ScVSi2 (Pmma)

The starting structure is that of TiSi (Pmm2), with Ti replaced by equal parts of Sc and V in one ordered arrangement.

PBE: plane-wave DFT (GPAW), gave the structure
PET-OMat-S: machine-learned potential, relaxed for itself
rSCAN: meta-GGA DFT (VASP), at the PBE geometry

Computing times, on virtual CPUs of a shared server
Method | k-points | One run
PBE (GPAW) | 9×5×9 | 4.9 min on 2 CPUs
rSCAN (VASP) | 9×5×9 | not given
PET-OMat-S | n/a | under 1 s on 1 CPU
One run is the wall time to compute the 8-atom cell from scratch, at fixed geometry with those k-points, plus any analysis of its bands, orbitals and charges, which differs between methods.

A machine-learned potential finds that this structure, once disturbed, distorts and gains at least 231 meV per atom. The density of states is a broadened average over interpolated bands, and can be 20% or more from the value at the Fermi level itself.

The crystal is orthorhombic (Pmma). Its primitive cell in POSCAR format:
ScVSi2
1.0
4.1572 0 0
0 7.122 0
0 0 4.1342
Si Sc V
4 2 2
Direct
0 0.7835 0.6044
0 0.2165 0.6044
0.5 0.2165 0.9971
0.5 0.7835 0.9971
0 0.5 0.0577
0.5 0.5 0.5438
0.5 0 0.4905
0 0 0.111

Formation energy (eV/atom): PBE gives −0.341, PET-OMat-S gives −0.339
Volume per atom (Å³): PBE gives 15.30, PET-OMat-S gives 15.26
Density of states within 0.4 eV of E_F (states/eV per atom): PBE gives 0.90, rSCAN gives 0.82

It has no band gap in PBE, and the states at the Fermi level are mainly V d and Sc d.

At 0 K, PET-OMat-S finds it unstable, with imaginary vibration at the zone centre (down to 91i cm⁻¹).